Relaxed structures: Li8ZrO6

In Li8ZrO6, every Zr atom was replaced by Sn, Hf or W. Each began in the structure of Li8ZrO6, and the atoms and the lattice relaxed within its symmetry.

Li8HfO6 (R-3), relaxed in PBEsol (VASP):
{"group": "R-3", "cell": {"a": 5.441, "c": 15.334}, "sites": [["Hf", "3a", 0, 0, 0], ["Li", "6c", 0, 0, 0.3437], ["Li", "18f", 0.0183, 0.3745, 0.8787], ["O", "18f", 0.0109, 0.3154, 0.0808]]}

Li8WO6 (R-3), relaxed in PBEsol (VASP):
{"group": "R-3", "cell": {"a": 5.37, "c": 15.3}, "sites": [["Li", "6c", 0, 0, 0.3406], ["Li", "18f", 0.0147, 0.6439, 0.8811], ["O", "18f", 0.0086, 0.6959, 0.0801], ["W", "3a", 0, 0, 0]]}
